ZnScSe2 (P4/mmm)

ZnScSe2 was derived from MgScSe2 (P4/mmm) by replacing Mg by Zn.

Method
We optimised the atoms and lattice with plane-wave PBEsol in our DFT code, keeping the symmetry. For comparison we relaxed it with the machine-learned potential PET-OMat-S.

Computing times, on virtual CPUs of a shared AMD EPYC server
Method | k-points | One run
PBEsol (our DFT code) | 10×10×7 | 22 s on 1 CPU
r2SCAN (our DFT code) | 10×10×7 | 25 s on 1 CPU
MS1 (VASP) | 10×10×7 | not given
HSE06 (our DFT code) | 8×8×6 | 83 s on 2 CPUs
HISS (our DFT code) | 8×8×6 | 82 s on 2 CPUs
RPA@r2SCAN (VASP) | n/a | not given
PET-OMat-S | n/a | under 1 s on 1 CPU
One run is the wall time to compute the 4-atom cell from scratch, at fixed geometry with those k-points, plus any analysis of its bands, orbitals and charges, which differs between methods. The RPA's time for a cell covers about twenty starts of its program, on the primitive cell and several k-meshes, which count as one run.

The plasma energy is the unscreened one, from the bands' slopes on the Fermi surface, which was sampled on a fine grid of its own, and not on the k-mesh. It is not the plasmon's energy, which is shifted by transitions between bands. Among metals that have been measured, Drude fits to optical data mostly come within 10% of such values for simple and noble metals. They are up to about 40% lower for transition metals and their compounds, and lower still for strongly correlated ones. The mean over directions is a root mean square. The resistivity is only the part that phonons cause in a perfect, ordered crystal, by the Boltzmann equation with harmonic phonons and no thermal expansion. In tests, half of 74 compounds measured 1.1 to 2 times r2SCAN's value, or 1.2 to 2.1 times PBEsol's, in part from their defects. A quarter measured more, carbides often several times as much, and a few about a third less than was computed. The mean over directions is the inverse of the mean conductivity, and is near a polycrystal's value.

Structure
The crystal is tetragonal (P4/mmm). Its primitive cell in JSON:
{"lattice_angstrom": [[3.7767, 0.0, 0.0], [0.0, 3.7767, 0.0], [0.0, 0.0, 5.5031]], "species": ["Zn", "Sc", "Se", "Se"], "fractional": [[0.0, 0.0, 0.0], [0.5, 0.5, 0.5], [0.0, 0.0, 0.5], [0.5, 0.5, 0.0]]}

Properties
Formation energy (eV/atom): PBEsol gives −1.057, PET-OMat-S gives −1.024
Volume per atom (Å³): PBEsol gives 19.62, PET-OMat-S gives 20.73
Resistivity from phonons at 300 K (mean over directions), in μΩ cm: PBEsol gives 26.2
Drude plasma energy (mean over directions), in eV: PBEsol gives 5.04

It has no band gap in PBEsol, and the states at the Fermi level are mainly Sc d. It has none in HSE06 or HISS either.

Stability
At 0 K, PBEsol finds no imaginary vibration in a supercell of 128 atoms, though PET-OMat-S finds a vibration that is very soft or unstable. The RPA's numerical error is about 5 meV per atom in a crystal with a clear gap and 15 in one without, or at times three times that, so it doesn't resolve smaller differences. In RPA@r2SCAN (VASP), at the PBEsol geometry and so with some strain energy, this crystal's formation energy from the elements is −1.189 eV/atom.